Computed properties of GaAlCO (P3m1)

The starting structure is that of GaN (P6_3mc), with half of the Ga replaced by Al and N replaced by equal parts of C and O in one ordered arrangement.

How was it computed?
The geometry is from PBEsol (VASP, 520 eV cutoff) under symmetry constraints. Values from the machine-learned potential MACE-MPA-0 follow a separate relaxation.

Computing times, on virtual CPUs of a shared server
Method | k-points | One run
PBEsol (VASP) | 13×13×7 | 2 min on 1 CPU
TPSS (VASP) | 13×13×7 | 4.9 min on 2 CPUs
MACE-MPA-0 | n/a | under 1 s on 1 CPU
One run is the wall time to compute the 4-atom cell from scratch, at fixed geometry with those k-points, plus any analysis of its bands, orbitals and charges, which differs between methods.

The density of states is a broadened average over interpolated bands, and can be 20% or more from the value at the Fermi level itself. The orbitals' densities at the program's own Fermi level add up to more than the PBEsol density of states. Two such values in three are over 10% too low, and some by half. The formation energy's elemental references include diamond-cubic C.

Where are the atoms?
The crystal is trigonal (P3m1). Its primitive cell in JSON:
{"lattice_angstrom": [[3.2948, 0.0, 0.0], [-1.6474, 2.8534, 0.0], [0.0, 0.0, 5.0921]], "species": ["C", "O", "Al", "Ga"], "fractional": [[0.6667, 0.3333, 0.3905], [0.0, 0.0, 0.8605], [0.0, 0.0, 0.4812], [0.6667, 0.3333, 0.0177]]}

What does the calculation predict?
Formation energy (eV/atom): PBEsol gives −0.761, MACE-MPA-0 gives −0.797
Volume per atom (Å³): PBEsol gives 11.97, MACE-MPA-0 gives 12.41
Bulk modulus (GPa): MACE-MPA-0 gives 137
Density of states within 0.4 eV of E_F (states/eV per atom): PBEsol gives 0.11

It has no band gap in PBEsol.

What is known of its stability?
At 0 K, MACE-MPA-0 finds no imaginary vibration in a supercell of 32 atoms.